Tetragonal RuIrCo3 from first principles

The starting structure is that of Co (Fm-3m), with 1/5 of the Co replaced by Ru and 1/5 of the Co replaced by Ir in one ordered arrangement.

Method
PBEsol: plane-wave DFT (VASP), gave the structure
MACE-MPA-0: machine-learned potential, relaxed for itself
r2SCAN: meta-GGA DFT (VASP), at the PBEsol geometry

Computing times, on virtual CPUs of a shared server
Method | k-points | One run
PBEsol (VASP) | 14×14×14 | 94 s on 6 CPUs
r2SCAN (VASP) | 14×14×14 | 4.7 min on 8 CPUs
MACE-MPA-0 | n/a | under 1 s on 1 CPU
One run is the wall time to compute the 5-atom cell from scratch, at fixed geometry with those k-points, plus any analysis of its bands, orbitals and charges, which differs between methods.

The density of states is a broadened average over interpolated bands, and can be 20% or more from the value at the Fermi level itself. Bulk RuIrCo3 was computed with parallel spins. At its relaxed geometry under PBEsol, the lower of two antiparallel starts ends within 15 meV per magnetic atom, so the true order is left open.

Properties
Property | PBEsol | MACE-MPA-0 | r2SCAN
Formation energy (eV/atom) | 0.087 | 0.091 | n/a
Spin moment per atom (μB) | 0.84 | n/a | 1.20
Volume per atom (Å³) | 11.78 | 12.42 | n/a
Bulk modulus (GPa) | n/a | 242 | n/a
Density of states at E_F (states/eV per atom) | 1.26 | n/a | 1.02

It has no band gap in PBEsol, and the states at the Fermi level are mainly Co d. In Quantum ESPRESSO, PBEsol gives a spin moment per atom of 0.92 μB.

Stability
At 0 K, MACE-MPA-0 finds no imaginary vibration in a supercell of 80 atoms. In PBEsol it is unstable against its elements.

Structure
The crystal is tetragonal (I4mm). Its primitive cell in JSON:
{"lattice_angstrom": [[0.0, -2.6112, 0.0], [-2.6112, 0.0, 0.0], [1.3056, -1.3056, -8.6416]], "species": ["Co", "Co", "Co", "Ru", "Ir"], "fractional": [[0.3906, 0.6094, 0.2188], [0.7996, 0.2004, 0.4008], [0.2077, 0.7923, 0.5846], [0.6064, 0.3936, 0.7873], [0.9957, 0.0043, 0.0086]]}